Computed properties of ZnPbZr2S6 (Pmm2)

ZnPbZr2S6 was modelled from CaPbZr2S6 (Pmm2; itself made from PbTiO3 by substitution) by replacing Ca by Zn.

Method
The geometry is from PBEsol (VASP, 450 eV cutoff) under symmetry constraints. Single-point runs followed with the hybrid HSE06@PBE (GPAW). Values from the machine-learned potential PET-MAD-S 1.6 follow a separate relaxation.

Computing times, on virtual CPUs of a shared Intel Xeon (Granite Rapids) server
Method | k-points | One run
PBEsol (VASP) | 5×3×5 | not given
r2SCAN (our DFT code) | 5×3×5 | 48 s on 1 CPU
HSE06@PBE (GPAW) | 3×2×3 | not given
PET-MAD-S 1.6 | n/a | under 1 s on 1 CPU
One run is the wall time to compute the 10-atom cell from scratch, at fixed geometry with those k-points, plus any analysis of its bands, orbitals and charges, which differs between methods.

An atom moved by 2.0 Å as the cell relaxed, so its bonds may not be those that it was built with. The cell's proportions changed by 47% as it relaxed. A machine-learned potential finds that this structure, once disturbed, distorts and gains at least 99 meV per atom. The HSE06@PBE k-mesh misses a band edge, which was reached by a step of 0.27 eV along the PBEsol bands. Spin-orbit coupling is left out of the properties listed below, though the crystal holds Pb. The formation energy's elemental references include the S8 molecule.

Structure
The crystal is orthorhombic, Pmm2 (No. 25), with a = 4.134 Å, b = 9.767 Å, c = 6.471 Å. Its sites are S 1c (1/2, 0, 0.308), 2g (0, 0.213, 0.642), 2h (1/2, 0.324, 0.086), 1d (1/2, 1/2, 0.570); Zn 1a (0, 0, 0.492); Zr 2h (1/2, 0.261, 0.434); Pb 1b (0, 1/2, 0.924).

Stability
At 0 K, PET-MAD-S 1.6 finds it unstable against strain.

Properties
Method | Band gap (eV) | Formation energy (eV/atom) | Volume per atom (Å³) | Harmonic-mean electron mass (m_e)
PBEsol | 1.28 | −1.013 | 26.13 | 0.648
HSE06@PBE | 2.22 | n/a | n/a | n/a
PET-MAD-S 1.6 | n/a | −1.224 | 27.21 | n/a

In PBEsol the gap is indirect; the valence edge is mainly S p; the conduction edge is mainly Zr d.